Relaxed structures: Rh

Films of Rh with (311) faces were cut to different thicknesses. Each has the bulk's composition, and bare surfaces. The in-plane lattice was held at the bulk's, and all atoms relaxed.

The (311) surface of Rh (Fm-3m), 3.4 Å film, relaxed in PBEsol (GPAW):
3
Lattice="4.6427 0 0 -0.7738 2.5664 0 0 0 15.2811" pbc="T T F"
Rh 1.619 1.888 6.606
Rh 3.869 1.167 7.641
Rh 1.476 0.445 8.675

The (311) surface of Rh (Fm-3m), 8.0 Å film, relaxed in PBEsol (GPAW):
7
Lattice="4.6427 0 0 -0.7738 2.5664 0 0 0 19.8433" pbc="T T F"
Rh 1.567 1.872 6.629
Rh 3.881 1.17 7.609
Rh 1.53 0.461 8.808
Rh 3.095 2.333 9.922
Rh 0.791 1.638 11.035
Rh 3.083 0.929 12.234
Rh 0.755 0.228 13.214

The (311) surface of Rh (Fm-3m), 12.5 Å film, relaxed in PBEsol (GPAW):
11
Lattice="4.6427 0 0 -0.7738 2.5664 0 0 0 24.4055" pbc="T T F"
Rh 1.573 1.874 6.628
Rh 3.881 1.17 7.595
Rh 1.53 0.461 8.797
Rh 3.09 2.332 9.924
Rh 0.773 1.633 11.051
Rh 3.095 0.933 12.203
Rh 0.775 0.234 13.354
Rh 2.326 2.101 14.481
Rh 0.017 1.405 15.608
Rh 2.309 0.696 16.81
Rh 3.844 2.559 17.777

The (311) surface of Rh (Fm-3m), 17.1 Å film, relaxed in PBEsol (GPAW):
15
Lattice="4.6427 0 0 -0.7738 2.5664 0 0 0 28.9677" pbc="T T F"
Rh 1.572 1.874 6.624
Rh 3.88 1.17 7.591
Rh 1.529 0.461 8.793
Rh 3.096 2.333 9.914
Rh 0.777 1.634 11.053
Rh 3.097 0.934 12.185
Rh 0.777 0.234 13.344
Rh 2.321 2.1 14.484
Rh -0.003 1.399 15.623
Rh 2.319 0.699 16.783
Rh 3.866 2.565 17.915
Rh 1.547 1.866 19.054
Rh 3.887 1.172 20.175
Rh 1.536 0.463 21.376
Rh 3.071 2.326 22.343
